Relaxed structures: Hf6TiC5N2

One point defect at a time was put into Hf6TiC5N2: C vacancy (site 1 of 5); N vacancy (next to 3 Hf and 3 Ti); Hf vacancy (site 1 of 6). The perfect cell has 42 atoms. Its lattice was held, and the atoms relaxed.

A neutral C vacancy (site 1 of 5) in Hf6TiC5N2 (Cm), 42-atom cell, relaxed in r2SCAN:
41
Lattice="4.8543 2.8026 0 4.8543 -2.8026 0 1.6181 -0.9342 -18.4558" pbc="T T T"
C 3.23 -1.865 -17.183
C 6.479 -1.864 -17.184
C 4.854 0.927 -17.184
Hf 4.854 -2.803 -15.939
Hf 3.236 0 -15.891
Hf 6.472 0 -15.891
N 1.62 -0.935 -14.535
N 4.854 -0.932 -14.534
N 8.089 -0.935 -14.534
Hf 3.239 -1.87 -13.174
Hf 6.471 -1.87 -13.174
Hf 4.855 0.936 -13.174
C 4.855 -2.803 -11.919
C 3.236 0.001 -11.918
C 6.472 -0.001 -11.918
Hf 1.619 -0.935 -10.511
Hf 4.856 -0.933 -10.511
Hf 8.09 -0.937 -10.511
C 3.236 -1.868 -9.191
C 6.473 -1.868 -9.194
C 4.854 0.934 -9.194
Hf 4.851 -2.801 -7.855
Hf 3.236 -0.003 -7.855
Hf 6.475 0.001 -7.855
C 1.619 -0.935 -6.47
C 4.853 -0.934 -6.47
C 8.09 -0.933 -6.47
Hf 6.471 -1.868 -5.229
Hf 4.853 0.935 -5.229
Hf 3.235 -1.868 -5.137
N 4.85 -2.8 -3.843
N 3.236 -0.004 -3.843
N 6.476 0.002 -3.843
Ti 8.089 -1.14 -2.668
Ti 1.439 -0.831 -2.669
Ti 5.032 -0.83 -2.668
C 6.472 -1.868 -1.447
C 4.854 0.934 -1.447
Hf 0.067 -0.039 -0.057
Hf 6.406 -0.039 -0.057
Hf 3.236 0.077 -0.057

A neutral C vacancy (site 1 of 5) in Hf6TiC5N2 (Cm), 42-atom cell, relaxed in PBEsol:
41
Lattice="4.8238 2.785 0.0001 4.8238 -2.7851 0 1.6078 -0.9284 -18.3168" pbc="T T T"
C 3.21 -1.853 -17.065
C 6.438 -1.853 -17.066
C 4.824 0.921 -17.066
Hf 4.824 -2.785 -15.812
Hf 3.216 0 -15.766
Hf 6.432 0 -15.766
N 1.609 -0.929 -14.427
N 4.824 -0.927 -14.426
N 8.038 -0.929 -14.426
Hf 3.219 -1.858 -13.084
Hf 6.43 -1.858 -13.085
Hf 4.824 0.93 -13.085
C 4.824 -2.785 -11.822
C 3.216 0 -11.821
C 6.431 -0.001 -11.821
Hf 1.608 -0.929 -10.434
Hf 4.826 -0.927 -10.434
Hf 8.039 -0.931 -10.434
C 3.215 -1.857 -9.12
C 6.432 -1.857 -9.123
C 4.824 0.928 -9.123
Hf 4.822 -2.784 -7.789
Hf 3.216 -0.003 -7.789
Hf 6.434 0.001 -7.789
C 1.609 -0.929 -6.425
C 4.822 -0.928 -6.425
C 8.039 -0.927 -6.425
Hf 6.431 -1.856 -5.178
Hf 4.823 0.929 -5.178
Hf 3.215 -1.856 -5.091
N 4.818 -2.782 -3.804
N 3.216 -0.007 -3.804
N 6.437 0.003 -3.804
Ti 8.038 -1.125 -2.656
Ti 1.436 -0.829 -2.656
Ti 4.993 -0.829 -2.656
C 6.432 -1.857 -1.439
C 4.824 0.928 -1.439
Hf 0.065 -0.037 -0.059
Hf 6.368 -0.037 -0.058
Hf 3.216 0.074 -0.058

A neutral N vacancy (next to 3 Hf and 3 Ti) in Hf6TiC5N2 (Cm), 42-atom cell, relaxed in r2SCAN:
41
Lattice="4.8543 2.8026 0 4.8543 -2.8026 0 1.6181 -0.9342 -18.4558" pbc="T T T"
C 6.474 -1.869 -17.168
C 4.854 0.936 -17.168
C 8.089 0.933 -17.168
Hf 4.854 -2.798 -15.919
Hf 3.241 -0.003 -15.919
Hf 6.468 -0.002 -15.919
N 1.618 -0.934 -14.535
N 4.855 -0.935 -14.541
N 8.09 -0.934 -14.535
Hf 6.474 -1.869 -13.166
Hf 4.855 0.936 -13.165
Hf 8.089 0.933 -13.165
C 4.854 -2.803 -11.921
C 3.236 0 -11.92
C 6.473 0 -11.921
Hf 1.62 -0.934 -10.509
Hf 4.852 -0.933 -10.51
Hf 8.091 -0.936 -10.509
C 3.236 -1.868 -9.189
C 6.473 -1.869 -9.189
C 4.853 0.934 -9.189
Hf 4.854 -2.803 -7.882
Hf 6.472 0 -7.882
Hf 3.236 0 -7.842
C 4.856 -0.935 -6.455
C 8.09 -0.932 -6.456
C 6.47 1.867 -6.456
Hf 6.398 -1.825 -5.218
Hf 8.09 0.849 -5.217
Hf 4.928 0.977 -5.217
N 4.855 -2.802 -3.876
N 6.472 -0.001 -3.876
Ti 5 -1.018 -2.577
Ti 8.091 -0.767 -2.576
Ti 6.328 1.784 -2.576
C 3.236 -1.86 -1.472
C 6.479 -1.872 -1.472
C 4.847 0.93 -1.472
Hf 4.854 -2.803 -0.067
Hf 3.236 0 -0.138
Hf 6.473 0 -0.067

A neutral N vacancy (next to 3 Hf and 3 Ti) in Hf6TiC5N2 (Cm), 42-atom cell, relaxed in PBEsol:
41
Lattice="4.8238 2.785 0.0001 4.8238 -2.7851 0 1.6078 -0.9284 -18.3168" pbc="T T T"
C 6.433 -1.858 -17.048
C 4.824 0.93 -17.047
C 8.038 0.927 -17.047
Hf 4.824 -2.781 -15.794
Hf 3.219 -0.002 -15.794
Hf 6.428 -0.002 -15.794
N 1.608 -0.929 -14.427
N 4.824 -0.929 -14.432
N 8.04 -0.928 -14.427
Hf 6.432 -1.857 -13.074
Hf 4.824 0.93 -13.074
Hf 8.038 0.927 -13.074
C 4.824 -2.785 -11.823
C 3.215 0 -11.823
C 6.432 0 -11.823
Hf 1.609 -0.928 -10.433
Hf 4.822 -0.927 -10.434
Hf 8.04 -0.93 -10.433
C 3.215 -1.856 -9.118
C 6.433 -1.857 -9.117
C 4.823 0.928 -9.118
Hf 4.823 -2.785 -7.818
Hf 3.215 0 -7.778
Hf 6.431 0 -7.818
C 4.827 -0.93 -6.408
C 8.039 -0.925 -6.408
C 6.428 1.855 -6.408
Hf 6.359 -1.815 -5.17
Hf 8.039 0.845 -5.17
Hf 4.895 0.97 -5.17
N 4.824 -2.784 -3.838
N 6.431 -0.001 -3.838
Ti 4.969 -1.012 -2.564
Ti 8.041 -0.763 -2.564
Ti 6.289 1.773 -2.564
C 6.44 -1.862 -1.465
C 3.216 -1.847 -1.465
C 4.815 0.923 -1.465
Hf 4.824 -2.785 -0.069
Hf 3.216 0 -0.134
Hf 6.432 0 -0.069

A neutral Hf vacancy (site 1 of 6) in Hf6TiC5N2 (Cm), 42-atom cell, relaxed in r2SCAN:
41
Lattice="4.8543 2.8026 0 4.8543 -2.8026 0 1.6181 -0.9342 -18.4558" pbc="T T T"
C 6.559 -1.919 -17.115
C 8.004 0.884 -17.115
C 4.854 1.034 -17.115
Hf 4.854 -2.76 -15.956
Hf 3.273 -0.021 -15.955
Hf 6.435 -0.021 -15.956
N 1.618 -0.935 -14.499
N 4.855 -0.934 -14.538
N 8.091 -0.934 -14.499
Hf 6.483 -1.875 -13.19
Hf 4.854 0.947 -13.19
Hf 8.08 0.928 -13.19
C 4.855 -2.801 -11.914
C 3.237 0 -11.914
C 6.471 -0.001 -11.914
Hf 1.619 -0.934 -10.519
Hf 4.854 -0.934 -10.524
Hf 8.09 -0.935 -10.519
C 3.236 -1.868 -9.193
C 6.472 -1.868 -9.193
C 4.854 0.934 -9.193
Hf 4.854 -2.802 -7.86
Hf 6.472 0 -7.86
Hf 3.236 0 -7.849
C 1.619 -0.933 -6.478
C 4.853 -0.933 -6.477
C 8.09 -0.936 -6.478
Hf 6.458 -1.86 -5.169
Hf 4.868 0.942 -5.169
Hf 8.09 0.918 -5.169
N 4.854 -2.802 -3.94
N 3.236 0 -3.86
N 6.472 0.001 -3.94
Ti 8.092 -0.998 -2.532
Ti 1.674 -0.904 -2.532
Ti 4.801 -0.903 -2.533
C 6.368 -1.808 -1.532
C 8.091 0.814 -1.531
C 4.958 0.994 -1.531
Hf 4.855 -2.802 -0.072
Hf 6.472 0 -0.072

A neutral Hf vacancy (site 1 of 6) in Hf6TiC5N2 (Cm), 42-atom cell, relaxed in PBEsol:
41
Lattice="4.8238 2.785 0.0001 4.8238 -2.7851 0 1.6078 -0.9284 -18.3168" pbc="T T T"
C 6.508 -1.901 -17.002
C 7.964 0.885 -17.003
C 4.824 1.015 -17.003
Hf 4.823 -2.746 -15.827
Hf 3.249 -0.019 -15.827
Hf 6.398 -0.019 -15.827
N 4.824 -0.928 -14.435
N 8.04 -0.928 -14.401
N 6.432 1.856 -14.401
Hf 6.442 -1.863 -13.099
Hf 4.824 0.939 -13.099
Hf 8.03 0.922 -13.099
C 4.824 -2.784 -11.82
C 3.216 0 -11.82
C 6.431 -0.001 -11.82
Hf 1.608 -0.928 -10.443
Hf 4.824 -0.928 -10.447
Hf 8.04 -0.929 -10.443
C 3.216 -1.856 -9.121
C 6.431 -1.856 -9.121
C 4.823 0.928 -9.121
Hf 4.823 -2.784 -7.794
Hf 3.215 0 -7.786
Hf 6.431 0 -7.794
C 1.609 -0.927 -6.428
C 4.823 -0.928 -6.426
C 8.039 -0.93 -6.427
Hf 6.418 -1.849 -5.119
Hf 4.836 0.936 -5.119
Hf 8.039 0.914 -5.119
N 4.823 -2.785 -3.889
N 6.431 0.001 -3.889
N 3.215 0 -3.819
Ti 8.041 -0.991 -2.526
Ti 1.663 -0.898 -2.526
Ti 4.771 -0.898 -2.526
C 6.34 -1.804 -1.516
C 8.04 0.823 -1.515
C 4.915 0.981 -1.515
Hf 4.824 -2.785 -0.078
Hf 6.432 0 -0.078
